Cr5Se4 (I4/m)

Cr5Se4 was modelled from Ti5Se4 (I4/m) by replacing Ti by Cr.

How was it computed?
r2SCAN: meta-GGA DFT (VASP), gave the structure
PBEsol: plane-wave DFT (VASP), relaxed for itself

Computing times, on virtual CPUs of a shared Intel Xeon server
Method | k-points | One run
r2SCAN (VASP) | 9×9×9 | not given
PBEsol (VASP) | 9×9×9 | not given
PBEsol+DMFT (w2dynamics) | 10×10×10 | 21 min on 8 CPUs
One run is the wall time to compute the 9-atom cell from scratch, at fixed geometry with those k-points, plus any analysis of its bands, orbitals and charges, which differs between methods. DMFT's k-points and times are for primitive cells, which can have fewer atoms, and one run covers its bands and all the iterations of its loop.

The properties listed below are for a state with no moment on Cr. Bulk Cr5Se4 was computed without spin, since parallel spins gain little or nothing in it. At its relaxed geometry under PBEsol, an antiparallel start keeps its moments and ends about 10 meV per magnetic atom lower, which may be the k-mesh's error, so whether it is magnetic is left open. The density of states is a broadened average over interpolated bands, and can be 20% or more from the value at the Fermi level itself. A review of the runs doubts the formation energy, volume per atom and density of states from r2SCAN (VASP), as a missing or small moment may come from starting with too little spin, or none.

Where are the atoms?
The crystal is tetragonal (I4/m). Its primitive cell in JSON:
{"lattice_angstrom": [[0.0, 0.0, -3.6398], [4.4583, -4.4583, -1.8199], [-4.4583, -4.4583, 1.8199]], "species": ["Cr", "Cr", "Cr", "Cr", "Cr", "Se", "Se", "Se", "Se"], "fractional": [[0.0, 0.0, 0.0], [0.5874, 0.0779, 0.2527], [0.4126, 0.9221, 0.7473], [0.6653, 0.7473, 0.0779], [0.3347, 0.2527, 0.9221], [0.7268, 0.1965, 0.6501], [0.2732, 0.8035, 0.3499], [0.9233, 0.3499, 0.1965], [0.0767, 0.6501, 0.8035]]}

What does the calculation predict?
Property | r2SCAN | PBEsol
Formation energy (eV/atom) | −0.172 | −0.267
Volume per atom (Å³) | 16.08 | 14.97
Density of states at E_F (states/eV per atom) | 0.38 | 0.99

It has no band gap in r2SCAN, and the states at the Fermi level are mainly Cr d. The machine-learned potential SevenNet-0 has no result, as it relaxes the crystal to another structure. Dynamical mean-field theory (PBEsol+DMFT in w2dynamics; U = 4.5 eV and J = 0.7 eV on Cr d; a static U of 3 eV on Se p) describes the paramagnet at 600 K. Such results depend on U and J, and some true Mott insulators stay metals. The paramagnet is a semimetal, or has a gap too narrow to survive at this temperature. It has no large unscreened d moment.